Relaxed structures: SrPd4O8

Biaxial strain was applied to SrPd4O8 in the (0001) plane. Positive strain is tensile. The atoms and the rest of the lattice relaxed, so that the only stress is the imposed one.

SrPd4O8 (R-3m), unstable to distortion according to a learned potential, relaxed in BEEF-vdW (VASP):
{"group": "R-3m", "cell": {"a": 6.308, "c": 17.768}, "sites": [["O", "6c", 0, 0, 0.2242], ["O", "18h", 0.016, 0.508, 0.7748], ["Pd", "3b", 0, 0, 0.5], ["Pd", "9d", 0, 0.5, 0.5], ["Sr", "3a", 0, 0, 0]]}

SrPd4O8 (R-3m), unstable to distortion according to a learned potential, relaxed in AM05 (SIESTA):
{"group": "R-3m", "cell": {"a": 6.197, "c": 17.537}, "sites": [["O", "6c", 0, 0, 0.2236], ["O", "18h", 0.0171, 0.5086, 0.7752], ["Pd", "3b", 0, 0, 0.5], ["Pd", "9d", 0, 0.5, 0.5], ["Sr", "3a", 0, 0, 0]]}

SrPd4O8 (R-3m), -3% biaxial strain in the (0001) plane, relaxed in r2SCAN (VASP):
{"group": "R-3m", "cell": {"a": 6.015, "c": 18.248}, "sites": [["O", "6c", 0, 0, 0.2248], ["O", "18h", 0.0162, 0.5081, 0.7737], ["Pd", "3b", 0, 0, 0.5], ["Pd", "9d", 0, 0.5, 0.5], ["Sr", "3a", 0, 0, 0]]}

SrPd4O8 (R-3m), -3% biaxial strain in the (0001) plane, relaxed in PBEsol (VASP):
{"group": "R-3m", "cell": {"a": 6.005, "c": 18.012}, "sites": [["O", "6c", 0, 0, 0.2249], ["O", "18h", 0.0149, 0.5075, 0.7736], ["Pd", "3b", 0, 0, 0.5], ["Pd", "9d", 0, 0.5, 0.5], ["Sr", "3a", 0, 0, 0]]}

SrPd4O8 (R-3m), -3% biaxial strain in the (0001) plane, relaxed in BEEF-vdW (VASP):
{"group": "R-3m", "cell": {"a": 6.119, "c": 18.304}, "sites": [["O", "6c", 0, 0, 0.2255], ["O", "18h", 0.0155, 0.5077, 0.7733], ["Pd", "3b", 0, 0, 0.5], ["Pd", "9d", 0, 0.5, 0.5], ["Sr", "3a", 0, 0, 0]]}

SrPd4O8 (R-3m), -3% biaxial strain in the (0001) plane, relaxed in AM05 (SIESTA):
{"group": "R-3m", "cell": {"a": 6.011, "c": 18.106}, "sites": [["O", "6c", 0, 0, 0.225], ["O", "18h", 0.017, 0.5085, 0.7736], ["Pd", "3b", 0, 0, 0.5], ["Pd", "9d", 0, 0.5, 0.5], ["Sr", "3a", 0, 0, 0]]}

SrPd4O8 (R-3m), -1.5% biaxial strain in the (0001) plane, relaxed in r2SCAN (VASP):
{"group": "R-3m", "cell": {"a": 6.108, "c": 17.985}, "sites": [["O", "6c", 0, 0, 0.2242], ["O", "18h", 0.0169, 0.5085, 0.7746], ["Pd", "3b", 0, 0, 0.5], ["Pd", "9d", 0, 0.5, 0.5], ["Sr", "3a", 0, 0, 0]]}

SrPd4O8 (R-3m), -1.5% biaxial strain in the (0001) plane, relaxed in PBEsol (VASP):
{"group": "R-3m", "cell": {"a": 6.098, "c": 17.731}, "sites": [["O", "6c", 0, 0, 0.2242], ["O", "18h", 0.0153, 0.5076, 0.7745], ["Pd", "3b", 0, 0, 0.5], ["Pd", "9d", 0, 0.5, 0.5], ["Sr", "3a", 0, 0, 0]]}

SrPd4O8 (R-3m), -1.5% biaxial strain in the (0001) plane, relaxed in BEEF-vdW (VASP):
{"group": "R-3m", "cell": {"a": 6.213, "c": 18.039}, "sites": [["O", "6c", 0, 0, 0.2249], ["O", "18h", 0.0161, 0.508, 0.774], ["Pd", "3b", 0, 0, 0.5], ["Pd", "9d", 0, 0.5, 0.5], ["Sr", "3a", 0, 0, 0]]}

SrPd4O8 (R-3m), -1.5% biaxial strain in the (0001) plane, relaxed in AM05 (SIESTA):
{"group": "R-3m", "cell": {"a": 6.104, "c": 17.827}, "sites": [["O", "6c", 0, 0, 0.2243], ["O", "18h", 0.0174, 0.5087, 0.7745], ["Pd", "3b", 0, 0, 0.5], ["Pd", "9d", 0, 0.5, 0.5], ["Sr", "3a", 0, 0, 0]]}

SrPd4O8 (R-3m), +1.5% biaxial strain in the (0001) plane, relaxed in r2SCAN (VASP):
{"group": "R-3m", "cell": {"a": 6.294, "c": 17.395}, "sites": [["O", "6c", 0, 0, 0.2228], ["O", "18h", 0.0158, 0.5079, 0.776], ["Pd", "3b", 0, 0, 0.5], ["Pd", "9d", 0, 0.5, 0.5], ["Sr", "3a", 0, 0, 0]]}

SrPd4O8 (R-3m), +1.5% biaxial strain in the (0001) plane, relaxed in PBEsol (VASP):
{"group": "R-3m", "cell": {"a": 6.284, "c": 17.114}, "sites": [["O", "6c", 0, 0, 0.2226], ["O", "18h", 0.014, 0.507, 0.776], ["Pd", "3b", 0, 0, 0.5], ["Pd", "9d", 0, 0.5, 0.5], ["Sr", "3a", 0, 0, 0]]}

SrPd4O8 (R-3m), +1.5% biaxial strain in the (0001) plane, relaxed in BEEF-vdW (VASP):
{"group": "R-3m", "cell": {"a": 6.402, "c": 17.481}, "sites": [["O", "6c", 0, 0, 0.2236], ["O", "18h", 0.0155, 0.5078, 0.7754], ["Pd", "3b", 0, 0, 0.5], ["Pd", "9d", 0, 0.5, 0.5], ["Sr", "3a", 0, 0, 0]]}

SrPd4O8 (R-3m), +1.5% biaxial strain in the (0001) plane, relaxed in AM05 (SIESTA):
{"group": "R-3m", "cell": {"a": 6.29, "c": 17.229}, "sites": [["O", "6c", 0, 0, 0.2229], ["O", "18h", 0.0161, 0.5081, 0.7759], ["Pd", "3b", 0, 0, 0.5], ["Pd", "9d", 0, 0.5, 0.5], ["Sr", "3a", 0, 0, 0]]}

SrPd4O8 (R-3m), +3% biaxial strain in the (0001) plane, relaxed in r2SCAN (VASP):
{"group": "R-3m", "cell": {"a": 6.387, "c": 17.072}, "sites": [["O", "6c", 0, 0, 0.2221], ["O", "18h", 0.0142, 0.5071, 0.7766], ["Pd", "3b", 0, 0, 0.5], ["Pd", "9d", 0, 0.5, 0.5], ["Sr", "3a", 0, 0, 0]]}

SrPd4O8 (R-3m), +3% biaxial strain in the (0001) plane, relaxed in PBEsol (VASP):
{"group": "R-3m", "cell": {"a": 6.376, "c": 16.778}, "sites": [["O", "6c", 0, 0, 0.2218], ["O", "18h", 0.0121, 0.5061, 0.7767], ["Pd", "3b", 0, 0, 0.5], ["Pd", "9d", 0, 0.5, 0.5], ["Sr", "3a", 0, 0, 0]]}

SrPd4O8 (R-3m), +3% biaxial strain in the (0001) plane, relaxed in BEEF-vdW (VASP):
{"group": "R-3m", "cell": {"a": 6.497, "c": 17.191}, "sites": [["O", "6c", 0, 0, 0.2229], ["O", "18h", 0.0147, 0.5074, 0.7759], ["Pd", "3b", 0, 0, 0.5], ["Pd", "9d", 0, 0.5, 0.5], ["Sr", "3a", 0, 0, 0]]}

SrPd4O8 (R-3m), +3% biaxial strain in the (0001) plane, relaxed in AM05 (SIESTA):
{"group": "R-3m", "cell": {"a": 6.383, "c": 16.905}, "sites": [["O", "6c", 0, 0, 0.2221], ["O", "18h", 0.0146, 0.5073, 0.7765], ["Pd", "3b", 0, 0, 0.5], ["Pd", "9d", 0, 0.5, 0.5], ["Sr", "3a", 0, 0, 0]]}

SrPd4O8 (R-3m), +3% biaxial strain in the (0001) plane, other dimensions held, relaxed in r2SCAN (VASP):
{"group": "R-3m", "cell": {"a": 6.387, "c": 17.702}, "sites": [["O", "6c", 0, 0, 0.2204], ["O", "18h", 0.0183, 0.5091, 0.7777], ["Pd", "3b", 0, 0, 0.5], ["Pd", "9d", 0, 0.5, 0.5], ["Sr", "3a", 0, 0, 0]]}

SrPd4O8 (R-3m), +3% biaxial strain in the (0001) plane, other dimensions held, relaxed in PBEsol (VASP):
{"group": "R-3m", "cell": {"a": 6.376, "c": 17.427}, "sites": [["O", "6c", 0, 0, 0.2201], ["O", "18h", 0.0163, 0.5082, 0.7779], ["Pd", "3b", 0, 0, 0.5], ["Pd", "9d", 0, 0.5, 0.5], ["Sr", "3a", 0, 0, 0]]}

SrPd4O8 (R-3m), +3% biaxial strain in the (0001) plane, other dimensions held, relaxed in BEEF-vdW (VASP):
{"group": "R-3m", "cell": {"a": 6.497, "c": 17.762}, "sites": [["O", "6c", 0, 0, 0.2214], ["O", "18h", 0.0181, 0.509, 0.7769], ["Pd", "3b", 0, 0, 0.5], ["Pd", "9d", 0, 0.5, 0.5], ["Sr", "3a", 0, 0, 0]]}

SrPd4O8 (R-3m), +3% biaxial strain in the (0001) plane, other dimensions held, relaxed in AM05 (SIESTA):
{"group": "R-3m", "cell": {"a": 6.383, "c": 17.536}, "sites": [["O", "6c", 0, 0, 0.2204], ["O", "18h", 0.0183, 0.5092, 0.7776], ["Pd", "3b", 0, 0, 0.5], ["Pd", "9d", 0, 0.5, 0.5], ["Sr", "3a", 0, 0, 0]]}
